Relaxed structures: LaPdGa6

One point defect at a time was put into LaPdGa6: Pd-on-Ga antisite (next to 3 Ga and 2 Pd); Pd vacancy; La vacancy. The perfect cell has 32 atoms. Its lattice was held, and the atoms relaxed.

LaPdGa6 (P4/mmm), relaxed in PBE (GPAW):
{"group": "P4/mmm", "cell": {"a": 4.432, "c": 7.998}, "sites": [["Ga", "2h", 0.5, 0.5, 0.1528], ["Ga", "4i", 0, 0.5, 0.3299], ["La", "1a", 0, 0, 0], ["Pd", "1b", 0, 0, 0.5]]}

A neutral Pd-on-Ga antisite (next to 3 Ga and 2 Pd) in LaPdGa6 (P4/mmm), 32-atom cell, relaxed in PBE (GPAW):
32
Lattice="0 8.8633 0 -8.8633 0 0 4.4316 4.4316 7.9979" pbc="T T T"
La -8.835 4.432 0.038
La -4.46 4.432 0.038
Ga -6.647 2.17 1.219
Ga -2.216 2.246 1.199
Ga -2.216 6.617 1.199
Ga -6.647 6.693 1.219
Ga -2.216 8.863 2.528
Ga -4.428 2.248 2.631
Ga -0.003 2.248 2.631
Ga -4.428 6.615 2.631
Ga -0.003 6.615 2.631
Ga -6.647 4.432 2.666
Ga -2.216 4.432 2.69
Ga -6.647 8.863 2.803
Pd -4.324 8.863 3.875
Pd -0.108 8.863 3.875
Pd -4.451 4.432 4.053
Pd 0.019 4.432 4.053
Ga -4.489 6.744 5.342
Ga 0.057 6.744 5.342
Ga -2.216 8.863 5.338
Ga -4.489 10.983 5.342
Ga 0.057 10.983 5.342
Ga -2.216 4.432 5.394
Ga 2.216 4.432 5.427
Pd 2.216 8.863 5.471
Ga -2.216 6.658 6.758
Ga 2.216 6.718 6.764
Ga 2.216 11.008 6.764
Ga -2.216 11.069 6.758
La -4.444 4.432 7.974
La 0.012 4.432 7.974

A neutral Pd vacancy in LaPdGa6 (P4/mmm), 32-atom cell, relaxed in PBE (GPAW):
{"group": "I4/mmm", "cell": {"a": 8.863, "c": 15.996}, "sites": [["Ga", "16m", 0.2496, 0.2496, 0.1728], ["Ga", "16n", 0, 0.2357, 0.081], ["Ga", "16n", 0, 0.2514, 0.4149], ["La", "4d", 0, 0.5, 0.25], ["La", "4e", 0, 0, 0.254], ["Pd", "2b", 0, 0, 0.5], ["Pd", "4c", 0, 0.5, 0]]}

A neutral La vacancy in LaPdGa6 (P4/mmm), 32-atom cell, relaxed in PBE (GPAW):
{"group": "I4/mmm", "cell": {"a": 8.863, "c": 15.996}, "sites": [["Ga", "16m", 0.2441, 0.2441, 0.0762], ["Ga", "16n", 0, 0.2463, 0.1673], ["Ga", "16n", 0, 0.252, 0.338], ["La", "2b", 0, 0, 0.5], ["La", "4c", 0, 0.5, 0], ["Pd", "4d", 0, 0.5, 0.25], ["Pd", "4e", 0, 0, 0.2558]]}
